Relaxed structures: CeAs

One point defect at a time was put into CeAs: Ce vacancy; O interstitial. The perfect cell has 32 atoms. Its lattice was held, and the atoms relaxed.

CeAs (Fm-3m), spin-polarized, relaxed in PBEsol:
{"group": "Fm-3m", "cell": {"a": 5.879}, "sites": [["As", "4a", 0, 0, 0], ["Ce", "4b", 0, 0, 0.5]]}

A neutral Ce vacancy in CeAs (Fm-3m), 32-atom cell, spin-polarized, relaxed in PBEsol:
{"group": "Im-3m", "cell": {"a": 11.758}, "sites": [["As", "8c", 0.25, 0.25, 0.25], ["As", "12d", 0, 0.25, 0.5], ["As", "12e", 0, 0, 0.2535], ["Ce", "6b", 0, 0, 0.5], ["Ce", "24h", 0, 0.2483, 0.2483]]}

A neutral O interstitial in CeAs (Fm-3m), 32-atom cell, spin-polarized, relaxed in PBEsol:
{"group": "I-43m", "cell": {"a": 11.758}, "sites": [["As", "8c", 0.1393, 0.1393, 0.8607], ["As", "24g", 0.1222, 0.1222, 0.3695], ["Ce", "8c", 0.1144, 0.1144, 0.1144], ["Ce", "24g", 0.1199, 0.3725, 0.3725], ["O", "2a", 0, 0, 0]]}
